Relaxed structures: FeRuAg2O8

In FeRuAg2O8, every Ag atom was replaced by Cu or Au. Each began in the structure of FeRuAg2O8, and the atoms and the lattice relaxed within its symmetry.

FeRuCu2O8 (I-4), spin-polarized, unstable to distortion according to a learned potential, relaxed in PBEsol (GPAW):
{"group": "I-4", "cell": {"a": 4.513, "c": 13.439}, "sites": [["Cu", "2a", 0, 0, 0], ["Cu", "2c", 0, 0.5, 0.25], ["Fe", "2d", 0, 0.5, 0.75], ["O", "8g", 0.2035, 0.26, 0.434], ["O", "8g", 0.2096, 0.7404, 0.814], ["Ru", "2b", 0, 0, 0.5]]}

FeRuAu2O8 (I-4), spin-polarized, unstable to distortion according to a learned potential, relaxed in PBEsol (GPAW):
{"group": "I-4", "cell": {"a": 4.928, "c": 11.899}, "sites": [["Au", "2a", 0, 0, 0], ["Au", "2c", 0, 0.5, 0.25], ["Fe", "2d", 0, 0.5, 0.75], ["O", "8g", 0.1561, 0.2582, 0.4245], ["O", "8g", 0.1694, 0.7329, 0.8263], ["Ru", "2b", 0, 0, 0.5]]}

FeRuCu2O8 (I-4), held on the lattice of FeRuAg2O8, spin-polarized, relaxed in r2SCAN (VASP):
{"group": "I-4", "cell": {"a": 5.057, "c": 11.445}, "sites": [["Cu", "2a", 0, 0, 0], ["Cu", "2c", 0, 0.5, 0.25], ["Fe", "2d", 0, 0.5, 0.75], ["O", "8g", 0.1552, 0.26, 0.4253], ["O", "8g", 0.1656, 0.7299, 0.8272], ["Ru", "2b", 0, 0, 0.5]]}

FeRuCu2O8 (I-4), held on the lattice of FeRuAg2O8, spin-polarized, relaxed in PBEsol (GPAW):
{"group": "I-4", "cell": {"a": 4.985, "c": 11.466}, "sites": [["Cu", "2a", 0, 0, 0], ["Cu", "2c", 0, 0.5, 0.25], ["Fe", "2d", 0, 0.5, 0.75], ["O", "8g", 0.1661, 0.2605, 0.4277], ["O", "8g", 0.1786, 0.7317, 0.8252], ["Ru", "2b", 0, 0, 0.5]]}
